Relaxed structures: Th2SiGe

The outermost plane of Th on both faces of a (010) film of Th2SiGe was replaced by Sc, Zr or Lu. The film has 16 atoms in its cell. They relaxed, at the in-plane lattice that an earlier step gave it.

A (010) film of Th2SiGe, about 12 Å thick (on the ordered crystal's own axes), relaxed in PBEsol:
16
Lattice="7.8578 0 0 0 4.2037 0 0 0 23.3973" pbc="T T F"
Ge 3.711 0 6.607
Th 1.454 2.102 6.758
Th 6.485 0 8.054
Si 4.184 2.102 8.091
Si 0.295 2.102 9.418
Th 2.455 0 9.499
Th 5.323 2.102 10.926
Ge 7.524 0 11.03
Ge 3.595 0 12.367
Th 1.394 2.102 12.471
Th 6.384 0 13.898
Si 4.224 2.102 13.979
Th 2.556 0 15.343
Si 0.255 2.102 15.307
Th 5.383 2.102 16.64
Ge 7.64 0 16.79

A (010) film of Th2SiGe, about 12 Å thick (on the ordered crystal's own axes), relaxed in r2SCAN:
16
Lattice="7.8578 0 0 0 4.2037 0 0 0 23.3973" pbc="T T F"
Ge 3.725 0 6.52
Th 1.436 2.102 6.633
Th 6.497 0 7.972
Si 4.171 2.102 8.004
Si 0.313 2.102 9.351
Th 2.463 0 9.461
Th 5.308 2.102 10.9
Ge 7.519 0 11.017
Ge 3.59 0 12.381
Th 1.379 2.102 12.497
Th 6.392 0 13.936
Si 4.241 2.102 14.046
Th 2.568 0 15.425
Si 0.242 2.102 15.394
Th 5.365 2.102 16.764
Ge 7.654 0 16.877

A (010) film of Th2SiGe, about 12 Å thick (on the ordered crystal's own axes), with Sc for the outermost Th, relaxed in PBEsol:
16
Lattice="7.8578 0 0 0 4.2037 0 0 0 23.1831" pbc="T T F"
Ge 3.66 0 6.549
Sc 1.645 2.102 6.9
Th 6.41 0 7.933
Si 4.16 2.102 8.046
Si 0.282 2.102 9.226
Th 2.441 0 9.422
Th 5.324 2.102 10.835
Ge 7.51 0 10.897
Ge 3.581 0 12.286
Th 1.395 2.102 12.348
Th 6.37 0 13.761
Si 4.211 2.102 13.957
Si 0.231 2.102 15.137
Th 2.481 0 15.25
Sc 5.574 2.102 16.284
Ge 7.589 0 16.634

A (010) film of Th2SiGe, about 12 Å thick (on the ordered crystal's own axes), with Sc for the outermost Th, relaxed in r2SCAN:
16
Lattice="7.8578 0 0 0 4.2037 0 0 0 23.1831" pbc="T T F"
Ge 3.648 0 6.454
Sc 1.631 2.102 6.781
Th 6.428 0 7.834
Si 4.153 2.102 7.945
Si 0.302 2.102 9.146
Th 2.449 0 9.383
Th 5.312 2.102 10.795
Ge 7.509 0 10.888
Ge 3.58 0 12.295
Th 1.383 2.102 12.388
Th 6.378 0 13.8
Si 4.231 2.102 14.037
Si 0.224 2.102 15.238
Th 2.499 0 15.349
Sc 5.56 2.102 16.402
Ge 7.577 0 16.729

A (010) film of Th2SiGe, about 12 Å thick (on the ordered crystal's own axes), with Zr for the outermost Th, relaxed in PBEsol:
16
Lattice="7.8578 0 0 0 4.2037 0 0 0 23.1831" pbc="T T F"
Ge 3.588 0 6.545
Zr 1.595 2.102 6.985
Th 6.484 0 7.909
Si 4.171 2.102 7.983
Si 0.276 2.102 9.293
Th 2.45 0 9.435
Th 5.335 2.102 10.813
Ge 7.533 0 10.879
Ge 3.604 0 12.304
Th 1.406 2.102 12.37
Th 6.379 0 13.748
Si 4.205 2.102 13.89
Si 0.242 2.102 15.2
Th 2.555 0 15.274
Zr 5.524 2.102 16.198
Ge 7.517 0 16.638

A (010) film of Th2SiGe, about 12 Å thick (on the ordered crystal's own axes), with Zr for the outermost Th, relaxed in r2SCAN:
16
Lattice="7.8578 0 0 0 4.2037 0 0 0 23.1831" pbc="T T F"
Ge 3.579 0 6.446
Zr 1.571 2.102 6.873
Th 6.504 0 7.813
Si 4.158 2.102 7.877
Si 0.297 2.102 9.231
Th 2.464 0 9.401
Th 5.321 2.102 10.78
Ge 7.538 0 10.853
Ge 3.609 0 12.33
Th 1.392 2.102 12.403
Th 6.393 0 13.782
Si 4.226 2.102 13.952
Si 0.229 2.102 15.306
Th 2.575 0 15.37
Zr 5.5 2.102 16.31
Ge 7.508 0 16.737

A (010) film of Th2SiGe, about 12 Å thick (on the ordered crystal's own axes), with Lu for the outermost Th, relaxed in PBEsol:
16
Lattice="7.8578 0 0 0 4.2037 0 0 0 23.1831" pbc="T T F"
Ge 3.695 0 6.522
Lu 1.577 2.102 6.762
Th 6.425 0 7.925
Si 4.164 2.102 8.04
Si 0.292 2.102 9.247
Th 2.449 0 9.416
Th 5.321 2.102 10.836
Ge 7.509 0 10.902
Ge 3.58 0 12.281
Th 1.392 2.102 12.347
Th 6.377 0 13.767
Si 4.221 2.102 13.936
Si 0.235 2.102 15.143
Th 2.496 0 15.258
Lu 5.506 2.102 16.421
Ge 7.624 0 16.661

A (010) film of Th2SiGe, about 12 Å thick (on the ordered crystal's own axes), with Lu for the outermost Th, relaxed in r2SCAN:
16
Lattice="7.8578 0 0 0 4.2037 0 0 0 23.1831" pbc="T T F"
Ge 3.683 0 6.438
Lu 1.573 2.102 6.643
Th 6.442 0 7.825
Si 4.156 2.102 7.952
Si 0.312 2.102 9.169
Th 2.456 0 9.379
Th 5.306 2.102 10.801
Ge 7.504 0 10.89
Ge 3.575 0 12.293
Th 1.377 2.102 12.382
Th 6.385 0 13.804
Si 4.241 2.102 14.014
Si 0.227 2.102 15.231
Th 2.513 0 15.358
Lu 5.502 2.102 16.54
Ge 7.612 0 16.745
